Relaxed structures: Mg2ZrCu

The crystal structure of Mg2ZrCu was changed from I4/mmm to Cmcm or Pmmm. The composition was held, and the atoms and the lattice relaxed within each structure's symmetry.

Mg2ZrCu (Cmcm), relaxed in PBEsol (VASP):
{"group": "Cmcm", "cell": {"a": 3.344, "b": 10.594, "c": 8.469}, "sites": [["Cu", "4c", 0, 0.2502, 0.25], ["Mg", "8f", 0, 0.1398, 0.548], ["Zr", "4c", 0, 0.4481, 0.75]]}

Mg2ZrCu (P4/mmm), relaxed in r2SCAN (VASP):
{"group": "P4/mmm", "cell": {"a": 3.03, "c": 8.132}, "sites": [["Cu", "1d", 0.5, 0.5, 0.5], ["Mg", "2g", 0, 0, 0.2953], ["Zr", "1c", 0.5, 0.5, 0]]}
